Relaxed structures: Ca3Ga2O6

The amount of N in Ca3Ga2O6 was varied, by putting it in place of one O atom (2-fold site) in cells of 44, 22 and 11 atoms. In each cell the atoms and the lattice relaxed.

Ca3Ga2O6 (I4/mmm), relaxed in r2SCAN:
{"group": "I4/mmm", "cell": {"a": 3.766, "c": 18.956}, "sites": [["Ca", "2a", 0, 0, 0], ["Ca", "4e", 0, 0, 0.1821], ["Ga", "4e", 0, 0, 0.3977], ["O", "4e", 0, 0, 0.2999], ["O", "8g", 0, 0.5, 0.0818]]}

Ca3Ga2O6 (I4/mmm), relaxed in B3LYP:
{"group": "I4/mmm", "cell": {"a": 3.798, "c": 19.152}, "sites": [["Ca", "2a", 0, 0, 0], ["Ca", "4e", 0, 0, 0.1828], ["Ga", "4e", 0, 0, 0.397], ["O", "4e", 0, 0, 0.2998], ["O", "8g", 0, 0.5, 0.082]]}

N substituting for O (2-fold site) in Ca3Ga2O6 (I4/mmm), 4.17% N, spin-polarized, relaxed in r2SCAN:
44
Lattice="0.0002 7.5444 -0.0005 -7.5444 -0.0002 -0.0005 -1.8854 1.8854 9.5238" pbc="T T T"
Ca -7.524 0.006 0.004
Ca -7.541 3.769 0.035
Ca -3.778 3.752 0.004
O -3.782 5.655 1.414
O -1.883 7.554 1.414
O -3.776 1.89 1.465
O -5.662 7.549 1.464
O -1.884 3.769 1.639
O -7.541 5.656 1.638
O -7.54 1.886 1.725
O -5.658 3.768 1.725
Ga -1.922 5.694 1.9
Ga -5.624 1.852 2
Ga -1.916 1.853 1.954
Ga -5.625 5.688 1.953
Ca -7.578 3.806 3.311
Ca -3.737 3.749 3.484
Ca -7.521 7.509 3.483
Ca -3.77 7.543 3.542
O -1.985 5.757 3.74
O -2.028 1.829 3.812
O -5.601 5.8 3.811
O -5.503 1.731 3.851
N -7.585 3.813 5.65
O -3.724 3.927 5.723
O -7.699 7.496 5.723
O -3.64 7.412 5.761
Ca -1.904 5.676 5.956
Ca -1.927 1.754 6.056
Ca -5.689 1.917 6.104
Ca -5.526 5.699 6.056
Ga -7.573 3.801 7.557
Ga -3.74 3.796 7.579
Ga -7.568 7.513 7.578
Ga -3.747 7.52 7.611
O -3.773 1.886 7.821
O -5.658 7.545 7.821
O -7.55 1.879 7.893
O -5.651 3.777 7.893
O -1.891 3.77 8.09
O -7.542 5.663 8.09
O -3.78 5.661 8.09
O -1.888 7.553 8.09
Ca -5.674 1.902 9.467

N substituting for O (2-fold site) in Ca3Ga2O6 (I4/mmm), 4.17% N, spin-polarized, relaxed in PBEsol:
44
Lattice="-0.0037 7.543 0.0002 -7.543 0.0037 0.0002 -1.8869 1.8869 9.4952" pbc="T T T"
Ca -7.513 0.01 0.005
Ca -3.779 3.743 0.005
Ca -7.546 3.776 0.053
O -3.781 1.892 1.427
O -3.788 5.656 1.351
O -5.666 7.554 1.427
O -1.887 7.558 1.351
O -1.886 3.766 1.655
O -7.539 5.659 1.655
O -7.539 1.884 1.786
O -5.654 3.77 1.786
Ga -1.934 5.704 1.877
Ga -5.615 1.846 2.02
Ga -1.923 1.839 1.952
Ga -5.613 5.697 1.953
Ca -7.593 3.823 3.293
Ca -3.715 3.72 3.48
Ca -7.493 7.488 3.48
Ca -3.773 7.543 3.563
O -2.004 5.774 3.715
O -2.094 1.831 3.813
O -5.604 5.867 3.813
O -5.466 1.696 3.872
N -7.596 3.827 5.617
O -3.718 3.995 5.695
O -3.594 7.364 5.745
O -7.769 7.492 5.695
Ca -1.9 5.67 5.898
Ca -1.916 1.715 6.034
Ca -5.488 5.689 6.034
Ca -5.708 1.938 6.104
Ga -7.589 3.82 7.519
Ga -3.728 3.807 7.551
Ga -7.58 7.501 7.551
Ga -3.742 7.512 7.591
O -3.776 1.891 7.736
O -5.664 7.55 7.736
O -7.553 1.884 7.841
O -5.653 3.783 7.841
O -1.895 3.775 8.115
O -7.548 5.668 8.115
O -3.79 5.663 8.119
O -1.893 7.559 8.119
Ca -5.684 1.914 9.419

N substituting for O (2-fold site) in Ca3Ga2O6 (I4/mmm), 4.17% N, spin-polarized, relaxed in HSE06:
44
Lattice="0.0004 7.5488 -0.0006 -7.5488 -0.0004 -0.0006 -1.8863 1.8863 9.5529" pbc="T T T"
Ca -7.525 0.006 0.004
Ca -7.547 3.773 0.036
Ca -3.78 3.75 0.004
O -3.786 5.658 1.396
O -1.883 7.56 1.396
O -3.781 1.892 1.463
O -5.666 7.555 1.462
O -1.884 3.769 1.653
O -7.544 5.658 1.652
O -7.544 1.886 1.76
O -5.66 3.769 1.76
Ga -1.928 5.703 1.906
Ga -5.623 1.848 2.024
Ga -1.921 1.847 1.969
Ga -5.621 5.695 1.968
Ca -7.586 3.811 3.308
Ca -3.732 3.736 3.501
Ca -7.511 7.506 3.5
Ca -3.776 7.55 3.575
O -1.994 5.769 3.74
O -2.056 1.826 3.823
O -5.601 5.83 3.823
O -5.494 1.72 3.873
N -7.596 3.821 5.66
O -3.725 3.954 5.741
O -7.728 7.499 5.74
O -3.629 7.403 5.785
Ca -1.898 5.673 5.947
Ca -1.927 1.729 6.068
Ca -5.698 1.923 6.132
Ca -5.503 5.701 6.068
Ga -7.582 3.807 7.574
Ga -3.736 3.801 7.593
Ga -7.575 7.511 7.592
Ga -3.745 7.52 7.629
O -3.776 1.888 7.822
O -5.662 7.55 7.821
O -7.554 1.88 7.905
O -5.655 3.779 7.905
O -1.892 3.773 8.128
O -7.547 5.666 8.127
O -3.785 5.664 8.128
O -1.89 7.56 8.128
Ca -5.681 1.907 9.493

N substituting for O (2-fold site) in Ca3Ga2O6 (I4/mmm), 4.17% N, spin-polarized, relaxed in B3LYP:
44
Lattice="-0.0021 7.6143 -0.002 -7.6143 0.0021 -0.002 -1.9016 1.9016 9.6571" pbc="T T T"
Ca -7.575 0.007 0.004
Ca -3.813 3.769 0.004
Ca -0.009 3.815 0.043
O -3.826 5.708 1.346
O -1.902 7.632 1.346
O -3.82 1.911 1.458
O -5.719 7.628 1.456
O -1.901 3.798 1.7
O -7.606 5.709 1.698
O -7.61 1.895 1.864
O -5.701 3.804 1.864
Ga -1.959 5.766 1.906
Ga -1.946 1.846 1.999
Ga -5.654 5.754 1.997
Ga -5.663 1.857 2.076
Ca -7.663 3.857 3.331
Ca -3.75 3.736 3.556
Ca -7.545 7.558 3.554
O -2.043 5.849 3.744
Ca -3.809 7.615 3.664
O -5.509 1.703 3.94
O -2.138 1.829 3.863
O -5.637 5.946 3.861
N -7.684 3.878 5.718
O -3.739 4.053 5.804
O -7.861 7.547 5.802
Ca -1.914 5.72 5.944
O -3.605 7.411 5.862
Ca -1.941 1.699 6.119
Ca -5.508 5.749 6.117
Ca -5.759 1.953 6.223
Ga -7.663 3.857 7.644
Ga -3.752 3.843 7.666
Ga -7.651 7.561 7.664
Ga -3.769 7.575 7.708
O -3.805 1.906 7.818
O -5.714 7.614 7.816
O -7.619 1.897 7.952
O -5.704 3.813 7.952
O -1.911 3.808 8.263
O -7.616 5.72 8.261
O -3.826 5.716 8.259
O -1.91 7.633 8.259
Ca -5.742 1.936 9.585

N substituting for O (2-fold site) in Ca3Ga2O6 (I4/mmm), 8.33% N, spin-polarized, relaxed in r2SCAN:
22
Lattice="3.779 -3.779 0 -3.7725 -3.7725 0 -1.8895 1.8895 -9.5258" pbc="T T T"
O -1.882 -3.772 -7.965
O -3.772 -1.882 -7.965
O -0.001 -1.891 -7.965
O -1.891 -0.001 -7.965
Ga 0.003 -3.776 -7.571
Ga 0 0 -7.583
Ca -1.886 -1.886 -6.161
Ca 1.889 -1.889 -6.04
O 0.003 -3.776 -5.706
O 0 0 -5.739
N -1.886 -1.886 -3.839
O 1.889 -1.889 -3.794
Ca 0 0 -3.499
Ca 0.003 -3.776 -3.447
Ga -1.886 -1.886 -1.935
Ga 1.889 -1.889 -1.935
O 0 -5.658 -1.536
O -1.879 -3.779 -1.536
O 1.885 -3.773 -1.536
O 0.006 -1.894 -1.536
Ca 0.003 -3.776 -0.006
Ca 0 0 0

N substituting for O (2-fold site) in Ca3Ga2O6 (I4/mmm), 8.33% N, spin-polarized, relaxed in PBEsol:
22
Lattice="3.7653 -3.7653 0 -3.7632 -3.7632 0 -1.8827 1.8827 -9.5239" pbc="T T T"
O -1.88 -3.762 -7.966
O -3.762 -1.88 -7.966
O -0.001 -1.883 -7.966
O -1.883 -0.001 -7.966
Ga 0.001 -3.764 -7.572
Ga 0 0 -7.576
Ca -1.882 -1.882 -6.138
Ca 1.883 -1.883 -6.034
O 0.001 -3.764 -5.709
O 0 0 -5.721
N -1.882 -1.882 -3.85
O 1.883 -1.883 -3.806
Ca 0.001 -3.764 -3.492
Ca 0 0 -3.509
Ga -1.882 -1.882 -1.963
Ga 1.883 -1.883 -1.94
O -0.004 -5.645 -1.513
O -1.879 -3.77 -1.513
O 1.882 -3.759 -1.513
O 0.006 -1.884 -1.513
Ca 0.001 -3.764 -0.012
Ca 0 0 -0.001

N substituting for O (2-fold site) in Ca3Ga2O6 (I4/mmm), 16.7% N, spin-polarized, relaxed in r2SCAN:
11
Lattice="0 3.7782 0 3.7782 0 0 1.8891 1.8891 -9.5936" pbc="T T T"
O 3.778 1.889 -8.01
O 1.889 3.778 -8.01
Ga 3.778 3.778 -7.635
Ca 1.889 1.889 -6.192
O 3.778 3.778 -5.776
N 1.889 1.889 -3.845
Ca 3.778 3.778 -3.532
Ga 1.889 1.889 -1.935
O 3.778 1.889 -1.51
O 1.889 3.778 -1.51
Ca 3.778 3.778 -0.013

N substituting for O (2-fold site) in Ca3Ga2O6 (I4/mmm), 16.7% N, spin-polarized, relaxed in PBEsol:
11
Lattice="0 3.7682 0 3.7682 0 0 1.8841 1.8841 -9.5844" pbc="T T T"
O 3.768 1.884 -8.008
O 1.884 3.768 -8.008
Ga 3.768 3.768 -7.626
Ca 1.884 1.884 -6.173
O 3.768 3.768 -5.764
N 1.884 1.884 -3.855
Ca 3.768 3.768 -3.547
Ga 1.884 1.884 -1.953
O 3.768 1.884 -1.49
O 1.884 3.768 -1.49
Ca 3.768 3.768 -0.008
